Crystal record: CsZnCO3H (P-6m2)

CsZnCO3H was derived from KCdCO3F (P-6m2) by replacing F by H, then replacing K by Cs, then replacing Cd by Zn.

The geometry is from r2SCAN (VASP, 520 eV cutoff) under symmetry constraints. Single-point runs followed with WC (GPAW). Values from PBEsol (VASP) and the machine-learned potential MACE-MPA-0 follow a separate relaxation.

Computing times, on virtual CPUs of a shared Intel Xeon server
Method | k-points | One run
r2SCAN (VASP) | 5×5×6 | not given
r2SCAN (GPAW) | 5×5×6 | 2.2 min on 2 CPUs
PBEsol (VASP) | 5×5×6 | not given
WC (GPAW) | 5×5×6 | 51 s on 2 CPUs
revTPSS (VASP) | 5×5×6 | not given
MACE-MPA-0 | n/a | under 1 s on 1 CPU
One run is the wall time to compute the 7-atom cell from scratch, at fixed geometry with those k-points, plus any analysis of its bands, orbitals and charges, which differs between methods.

A machine-learned potential finds that this structure, once disturbed, distorts and gains at least 293 meV per atom. Relaxed with r2SCAN (GPAW) in place of r2SCAN (VASP), this cell has proportions that differ by 3%, so its geometry is uncertain. The formation energy's elemental references include diamond-cubic C.

Property | r2SCAN | PBEsol | MACE-MPA-0 | WC
Band gap (eV) | 0.36 | 0.00 | n/a | 0.00
Formation energy (eV/atom) | −1.047 | −1.010 | −1.079 | n/a
Volume per atom (Å³) | 15.10 | 14.90 | 15.78 | n/a
Harmonic-mean electron mass (m_e) | 0.308 | n/a | n/a | n/a
Highest TO phonon at Γ (cm⁻¹) | n/a | 1426 | 1390 | n/a

In r2SCAN the gap is direct; the valence edge is mainly O p; the conduction edge is mainly Zn s. In GPAW, r2SCAN gives a band gap of 0.44 eV.

At 0 K, PBEsol finds it unstable, with imaginary vibration at the zone centre (down to 682i cm⁻¹).

The crystal is hexagonal, P-6m2 (No. 187), with a = 5.336 Å, c = 4.286 Å. Its sites are C 1d (1/3, 2/3, 1/2); O 3k (0.1943, 0.3885, 1/2); H 1e (2/3, 1/3, 0); Cs 1a (0, 0, 0); Zn 1f (2/3, 1/3, 1/2). Cs has 6 O at 2.80 Å; C has 3 O at 1.29 Å.